Hexagonal AgBi2 from first principles

AgBi2 was built from TlBi2 (P6/mmm) by replacing Tl by Ag.

The geometry is from PBE (VASP, 450 eV cutoff) under symmetry constraints. Values from the machine-learned potential SevenNet-l3i5 and LAK (VASP) follow a separate relaxation.

Computing times, on virtual CPUs of a shared server
Method | k-points | One run
PBE (VASP) | 7×7×10 | 51 s on 1 CPU
LAK (VASP) | 7×7×10 | 2 min on 1 CPU
SevenNet-l3i5 | n/a | under 1 s on 1 CPU
One run is the wall time to compute the 3-atom cell from scratch, at fixed geometry with those k-points, plus any analysis of its bands, orbitals and charges, which differs between methods.

A machine-learned potential finds that this structure, once disturbed, distorts and gains at least 122 meV per atom. The density of states is a broadened average over interpolated bands, and can be 20% or more from the value at the Fermi level itself. PBE: This metal's shear constants change too much with the k-mesh or smearing to give. The Fermi velocity is from interpolated bands, which at times puts it 10 to 20% too low.

data_AgBi2
_symmetry_space_group_name_H-M 'P6/mmm'
_symmetry_Int_Tables_number 191
_cell_length_a 5.541
_cell_length_b 5.541
_cell_length_c 3.25
_cell_angle_alpha 90
_cell_angle_beta 90
_cell_angle_gamma 120
loop_
_atom_site_label
_atom_site_fract_x
_atom_site_fract_y
_atom_site_fract_z
Ag1 0 0 0
Bi1 0.3333 0.6667 0.5

Property | PBE | SevenNet-l3i5 | LAK
Formation energy (eV/atom) | 0.205 | 0.181 | 0.299
Volume per atom (Å³) | 28.81 | 29.10 | 31.37
Density of states at E_F (states/eV per atom) | 0.44 | n/a | 0.47
Highest phonon at Γ (cm⁻¹) | 86 | 62 | 72
Mean Fermi velocity (10⁵ m/s) | 9.0 | n/a | 8.5

It has no band gap in PBE, and the states at the Fermi level are mainly Bi p.

At 0 K, PBE finds it unstable against strain. In PBE it is unstable against its elements.